Relaxed structures: Cs2NiBrCl5

In Cs2NiBrCl5, one Br atom in 4 was replaced by Se or Te. All runs used one cell of 36 atoms, in which the atoms and the lattice relaxed.

Cs2NiBrCl5 (I4mm), relaxed in r2SCAN (VASP):
{"group": "I4mm", "cell": {"a": 7.366, "c": 10.021}, "sites": [["Br", "2a", 0, 0, 0.5115], ["Cl", "2a", 0, 0, 0.9759], ["Cl", "8c", 0.2147, 0.2147, 0.7501], ["Cs", "4b", 0, 0.5, 0.5], ["Ni", "2a", 0, 0, 0.7511]]}

Se substituting for Br in Cs2NiBrCl5 (I4mm), 1 in 4, spin-polarized, relaxed in r2SCAN (VASP):
{"group": "I4mm", "cell": {"a": 10.469, "c": 19.716}, "sites": [["Br", "2a", 0, 0, 0.7544], ["Br", "4b", 0, 0.5, 0.0048], ["Cl", "2a", 0, 0, 0.4892], ["Cl", "2a", 0, 0, 0.992], ["Cl", "4b", 0, 0.5, 0.2417], ["Cl", "8d", 0, 0.213, 0.368], ["Cl", "8d", 0, 0.2142, 0.8768], ["Cl", "8d", 0, 0.2843, 0.1274], ["Cl", "8d", 0, 0.2862, 0.6256], ["Cs", "8c", 0.2427, 0.2427, 0.749], ["Cs", "8c", 0.2492, 0.2492, 0.5005], ["Ni", "2a", 0, 0, 0.3732], ["Ni", "2a", 0, 0, 0.8774], ["Ni", "4b", 0, 0.5, 0.1271], ["Se", "2a", 0, 0, 0.2555]]}

Se substituting for Br in Cs2NiBrCl5 (I4mm), 1 in 4, spin-polarized, relaxed in PBEsol (VASP) (doubtful):
{"group": "I4mm", "cell": {"a": 10.322, "c": 19.356}, "sites": [["Br", "2a", 0, 0, 0.7542], ["Br", "4b", 0, 0.5, 0.0046], ["Cl", "2a", 0, 0, 0.4891], ["Cl", "2a", 0, 0, 0.9926], ["Cl", "4b", 0, 0.5, 0.2432], ["Cl", "8d", 0, 0.2141, 0.3666], ["Cl", "8d", 0, 0.2153, 0.8769], ["Cl", "8d", 0, 0.2825, 0.1283], ["Cl", "8d", 0, 0.2851, 0.626], ["Cs", "8c", 0.2435, 0.2435, 0.7491], ["Cs", "8c", 0.2485, 0.2485, 0.5006], ["Ni", "2a", 0, 0, 0.3714], ["Ni", "2a", 0, 0, 0.8774], ["Ni", "4b", 0, 0.5, 0.1277], ["Se", "2a", 0, 0, 0.2518]]}

Te substituting for Br in Cs2NiBrCl5 (I4mm), 1 in 4, spin-polarized, relaxed in r2SCAN (VASP):
{"group": "I4mm", "cell": {"a": 10.612, "c": 19.97}, "sites": [["Br", "2a", 0, 0, 0.7469], ["Br", "4b", 0, 0.5, 0.0107], ["Cl", "2a", 0, 0, 0.0234], ["Cl", "2a", 0, 0, 0.4949], ["Cl", "4b", 0, 0.5, 0.2394], ["Cl", "8d", 0, 0.2071, 0.3648], ["Cl", "8d", 0, 0.2075, 0.8835], ["Cl", "8d", 0, 0.2383, 0.1353], ["Cl", "8d", 0, 0.2927, 0.628], ["Cs", "8c", 0.2352, 0.2352, 0.4993], ["Cs", "8c", 0.236, 0.236, 0.7552], ["Ni", "2a", 0, 0, 0.3789], ["Ni", "2a", 0, 0, 0.8711], ["Ni", "4b", 0, 0.5, 0.1288], ["Te", "2a", 0, 0, 0.14]]}

Te substituting for Br in Cs2NiBrCl5 (I4mm), 1 in 4, spin-polarized, relaxed in PBEsol (VASP):
{"group": "I4mm", "cell": {"a": 10.426, "c": 19.759}, "sites": [["Br", "2a", 0, 0, 0.7485], ["Br", "4b", 0, 0.5, 0.011], ["Cl", "2a", 0, 0, 0.0181], ["Cl", "2a", 0, 0, 0.4948], ["Cl", "4b", 0, 0.5, 0.24], ["Cl", "8d", 0, 0.2087, 0.3659], ["Cl", "8d", 0, 0.2093, 0.8831], ["Cl", "8d", 0, 0.2428, 0.1346], ["Cl", "8d", 0, 0.2906, 0.6283], ["Cs", "8c", 0.2353, 0.2353, 0.4992], ["Cs", "8c", 0.2369, 0.2369, 0.7556], ["Ni", "2a", 0, 0, 0.3785], ["Ni", "2a", 0, 0, 0.873], ["Ni", "4b", 0, 0.5, 0.1292], ["Te", "2a", 0, 0, 0.1372]]}
